Computed properties of Mg4In8SbAs3 (Cm)

Mg4In8SbAs3 was derived from MgIn2Sb (Cm; itself made from MgPb by substitution) by replacing 75% of the Sb by As in an ordered pattern.

The geometry is from PBEsol (VASP, 450 eV cutoff) under symmetry constraints. Values from the machine-learned potential PET-OMat-S follow a separate relaxation.

Computing times, on virtual CPUs of a shared server
Method | k-points | One run
PBEsol (VASP) | 5×5×3 | 2.2 min on 6 CPUs
PET-OMat-S | n/a | under 1 s on 1 CPU
One run is the wall time to compute the 16-atom cell from scratch, at fixed geometry with those k-points, plus any analysis of its bands, orbitals and charges, which differs between methods.

An atom moved by 0.9 Å as the cell relaxed, so its bonds may not be those that it was built with. The density of states is a broadened average over interpolated bands, and can be 20% or more from the value at the Fermi level itself. In a related crystal, the density of states within 0.4 eV of E_F still moved on a denser k-mesh.

Monoclinic, Cm (No. 8), with a = 11.609 Å, b = 7.874 Å, c = 9.194 Å, β = 109.6°
Mg 2a (0.3974, 0, 0.945), 4b (0.3884, 0.284, 0.432), 2a (0.8987, 0, 0.953)
In 2a (0.1821, 0, 0.097), 4b (0.1736, 0.263, 0.595), 2a (0.6821, 0, 0.097), 2a (0.0719, 0, 0.332), 4b (0.0654, 0.245, 0.830), 2a (0.5604, 0, 0.323)
Sb 2a (0.3633, 0, 0.619)
As 4b (0.3636, 0.246, 0.135), 2a (0.8624, 0, 0.651)

At 0 K, PET-OMat-S finds a vibration that is very soft or unstable.

Formation energy (eV/atom): PBEsol gives −0.116, PET-OMat-S gives −0.111
Volume per atom (Å³): PBEsol gives 24.74, PET-OMat-S gives 26.07
Bulk modulus (GPa): PET-OMat-S gives 31
Density of states within 0.4 eV of E_F (states/eV per atom): PBEsol gives 0.29

It has no band gap in PBEsol.